Sn2ZnS2Se (Imm2)

This crystal was modelled from Cd2ZnS2Se (Imm2; itself made from CdS by substitution) by replacing Cd by Sn.

Method
The geometry is from PBEsol (VASP, 450 eV cutoff) under symmetry constraints. Values from the machine-learned potential PET-OMat-S follow a separate relaxation.

Computing times, on virtual CPUs of a shared server
Method | k-points | One run
PBEsol (VASP) | 10×10×10 | 2.6 min on 4 CPUs
PET-OMat-S | n/a | under 1 s on 1 CPU
One run is the wall time to compute the 6-atom cell from scratch, at fixed geometry with those k-points, plus any analysis of its bands, orbitals and charges, which differs between methods.

The cell's proportions changed by 24% as it relaxed. A machine-learned potential finds that this structure, once disturbed, distorts and gains at least 150 meV per atom. The density of states is a broadened average over interpolated bands, and can be 20% or more from the value at the Fermi level itself. The formation energy's elemental references include the S8 molecule.

Structure
The crystal is orthorhombic (Imm2). Its primitive cell in extended XYZ format, in Å:
6
Lattice="-4.0715 0 0 0 6.7568 0 2.0357 3.3784 -5.7114" pbc="T T T"
S -2.036 4.816 -3.654
S 0 1.437 -2.057
Zn 0 0.251 0
Se -2.036 5.704 0
Sn 0 6.565 -4.128
Sn -2.036 3.187 -1.584

Properties
Method | Formation energy (eV/atom) | Volume per atom (Å³) | Density of states at E_F (states/eV per atom)
PBEsol | −0.338 | 26.19 | 0.16
PET-OMat-S | −0.363 | 28.39 | n/a

It has no band gap in PBEsol.

Stability
At 0 K, PET-OMat-S finds it unstable against strain.